Computed properties of Ni2GeO4F2 (Pnma)

Ni2GeO4F2 was derived from V2GeO4F2 (Pnma) by replacing V by Ni.

Method
Structure relaxed by r2SCAN in a DFT program. Also run on that structure: the hybrid HSEsol. Relaxed separately: PBEsol.

Computing times, on virtual CPUs of a shared Intel Xeon (Granite Rapids) server
Method | k-points | One run
r2SCAN | 4×4×6 | 4.7 min on 16 CPUs
PBEsol | 4×4×6 | 4 min on 16 CPUs
r2SCAN+rVV10 | 4×4×6 | 4.5 min on 8 CPUs
HSEsol | 2×2×4 | 10 min on 16 CPUs
One run is the wall time to compute the 36-atom cell from scratch, at fixed geometry with those k-points, plus any analysis of its bands, orbitals and charges, which differs between methods.

Bulk Ni2GeO4F2 was computed with parallel spins. At its relaxed geometry under PBEsol, the lower of two antiparallel starts ends about 35 meV per magnetic atom higher, and no other order was tried.

Structure
data_Ni2GeO4F2
_symmetry_space_group_name_H-M 'Pnma'
_symmetry_Int_Tables_number 62
_cell_length_a 9.131
_cell_length_b 8.319
_cell_length_c 4.867
_cell_angle_alpha 90
_cell_angle_beta 90
_cell_angle_gamma 90
loop_
_atom_site_label
_atom_site_fract_x
_atom_site_fract_y
_atom_site_fract_z
O1 0.494 0.077 0.229
O2 0.025 0.25 0.765
O3 0.2441 0.25 0.4567
F1 0.2451 0.5718 0.4364
Ni1 0.1322 0.0804 0.6025
Ge1 0.4378 0.25 0.4087

Properties
Property | Method and value
Band gap (eV) | r2SCAN gives 0.21, HSEsol gives 2.07, PBEsol gives 0.00
Formation energy (eV/atom) | r2SCAN gives −1.564, PBEsol gives −1.314
Spin moment per atom (μB) | r2SCAN gives 0.22, HSEsol gives 0.22, PBEsol gives 0.22
Volume per atom (Å³) | r2SCAN gives 10.27, PBEsol gives 10.23

The r2SCAN gap is so narrow that the bands may be crossed or inverted. The machine-learned potential CHGNet 0.3.0 disagrees on the volume per atom, giving 11.09 Å³.

Stability
At 0 K, the machine-learned potential CHGNet 0.3.0 finds no imaginary vibration in a supercell of 72 atoms.